Relaxed structures: Li2NbBiO6

The amount of Sn in Li2NbBiO6 was varied, by putting it in place of one Bi atom in cells of 70 and 40 atoms. In each cell the atoms and the lattice relaxed.

Sn substituting for Bi in Li2NbBiO6 (R-3), 14.3% Sn, relaxed in PBEsol (VASP):
{"group": "R-3", "cell": {"a": 13.78, "c": 14.275}, "sites": [["Bi", "18f", 0.0464, 0.2369, 0.1664], ["Li", "6c", 0, 0, 0.2914], ["Li", "18f", 0.0476, 0.2364, 0.385], ["Li", "18f", 0.048, 0.2394, 0.9531], ["Nb", "3a", 0, 0, 0], ["Nb", "18f", 0.0451, 0.2351, 0.6646], ["O", "18f", 0.0061, 0.6582, 0.0774], ["O", "18f", 0.0297, 0.8985, 0.4118], ["O", "18f", 0.0382, 0.5569, 0.2567], ["O", "18f", 0.042, 0.5799, 0.5906], ["O", "18f", 0.053, 0.8966, 0.7427], ["O", "18f", 0.0548, 0.918, 0.077], ["O", "18f", 0.0616, 0.5769, 0.9228], ["Sn", "3b", 0, 0, 0.5]]}

Sn substituting for Bi in Li2NbBiO6 (R-3), 25% Sn, relaxed in PBEsol (VASP):
{"group": "R-3", "cell": {"a": 10.408, "c": 14.257}, "sites": [["Bi", "9d", 0, 0.5, 0.5], ["Li", "6c", 0, 0, 0.2936], ["Li", "18f", 0.0053, 0.5007, 0.2815], ["Nb", "3a", 0, 0, 0], ["Nb", "9e", 0, 0.5, 0], ["O", "18f", 0.0001, 0.3178, 0.7432], ["O", "18f", 0.001, 0.1829, 0.2566], ["O", "18f", 0.0132, 0.164, 0.9225], ["O", "18f", 0.0229, 0.8552, 0.4112], ["Sn", "3b", 0, 0, 0.5]]}
